Relaxed structures: CdBr2

In CdBr2, every Cd atom was replaced by Hg or Pb. Each began in the structure of CdBr2, and the atoms and the lattice relaxed within its symmetry.

CdBr2 (P3m1), relaxed in r2SCAN+rVV10 (our DFT code):
{"group": "P3m1", "cell": {"a": 3.98, "c": 18.852}, "sites": [["Br", "1a", 0, 0, 0.5834], ["Br", "1b", "1/3", "2/3", 0.25], ["Br", "1b", "1/3", "2/3", 0.9167], ["Br", "1c", "2/3", "1/3", 0.083], ["Br", "1c", "2/3", "1/3", 0.4162], ["Br", "1c", "2/3", "1/3", 0.7496], ["Cd", "1a", 0, 0, 0.3331], ["Cd", "1a", 0, 0, 0.9998], ["Cd", "1b", "1/3", "2/3", 0.6665]]}

CdBr2 (P3m1), relaxed in LDA (SIESTA):
{"group": "P3m1", "cell": {"a": 3.897, "c": 17.647}, "sites": [["Br", "1a", 0, 0, 0.5789], ["Br", "1b", "1/3", "2/3", 0.2445], ["Br", "1b", "1/3", "2/3", 0.9132], ["Br", "1c", "2/3", "1/3", 0.0884], ["Br", "1c", "2/3", "1/3", 0.4199], ["Br", "1c", "2/3", "1/3", 0.7543], ["Cd", "1a", 0, 0, 0.0008], ["Cd", "1a", 0, 0, 0.332], ["Cd", "1b", "1/3", "2/3", 0.6663]]}

HgBr2 (P3m1), relaxed in r2SCAN+rVV10 (our DFT code):
{"group": "P3m1", "cell": {"a": 4.036, "c": 18.725}, "sites": [["Br", "1a", 0, 0, 0.5814], ["Br", "1b", "1/3", "2/3", 0.2481], ["Br", "1b", "1/3", "2/3", 0.9147], ["Br", "1c", "2/3", "1/3", 0.0849], ["Br", "1c", "2/3", "1/3", 0.4182], ["Br", "1c", "2/3", "1/3", 0.7515], ["Hg", "1a", 0, 0, 0.3332], ["Hg", "1a", 0, 0, 0.9998], ["Hg", "1b", "1/3", "2/3", 0.6665]]}

HgBr2 (P3m1), relaxed in rVV10 (our DFT code):
{"group": "P3m1", "cell": {"a": 4.125, "c": 18.439}, "sites": [["Br", "1a", 0, 0, 0.5785], ["Br", "1b", "1/3", "2/3", 0.2447], ["Br", "1b", "1/3", "2/3", 0.9123], ["Br", "1c", "2/3", "1/3", 0.0883], ["Br", "1c", "2/3", "1/3", 0.4207], ["Br", "1c", "2/3", "1/3", 0.7545], ["Hg", "1a", 0, 0, 0.0002], ["Hg", "1a", 0, 0, 0.3326], ["Hg", "1b", "1/3", "2/3", 0.6664]]}

PbBr2 (P3m1), relaxed in LDA (SIESTA):
{"group": "P3m1", "cell": {"a": 4.311, "c": 17.631}, "sites": [["Br", "1a", 0, 0, 0.5712], ["Br", "1b", "1/3", "2/3", 0.2375], ["Br", "1b", "1/3", "2/3", 0.9044], ["Br", "1c", "2/3", "1/3", 0.0954], ["Br", "1c", "2/3", "1/3", 0.4282], ["Br", "1c", "2/3", "1/3", 0.7618], ["Pb", "1a", 0, 0, 0.3331], ["Pb", "1a", 0, 0, 0.9999], ["Pb", "1b", "1/3", "2/3", 0.6667]]}

HgBr2 (P3m1), held on the lattice of CdBr2, relaxed in r2SCAN+rVV10 (our DFT code):
{"group": "P3m1", "cell": {"a": 3.98, "c": 18.85}, "sites": [["Br", "1a", 0, 0, 0.5805], ["Br", "1b", "1/3", "2/3", 0.2472], ["Br", "1b", "1/3", "2/3", 0.9138], ["Br", "1c", "2/3", "1/3", 0.0858], ["Br", "1c", "2/3", "1/3", 0.4192], ["Br", "1c", "2/3", "1/3", 0.7524], ["Hg", "1a", 0, 0, 0.3332], ["Hg", "1a", 0, 0, 0.9998], ["Hg", "1b", "1/3", "2/3", 0.6665]]}

HgBr2 (P3m1), held on the lattice of CdBr2, relaxed in rVV10 (our DFT code):
{"group": "P3m1", "cell": {"a": 4.05, "c": 18.646}, "sites": [["Br", "1a", 0, 0, 0.5775], ["Br", "1b", "1/3", "2/3", 0.244], ["Br", "1b", "1/3", "2/3", 0.9111], ["Br", "1c", "2/3", "1/3", 0.089], ["Br", "1c", "2/3", "1/3", 0.4219], ["Br", "1c", "2/3", "1/3", 0.7555], ["Hg", "1a", 0, 0, 0], ["Hg", "1a", 0, 0, 0.3328], ["Hg", "1b", "1/3", "2/3", 0.6664]]}
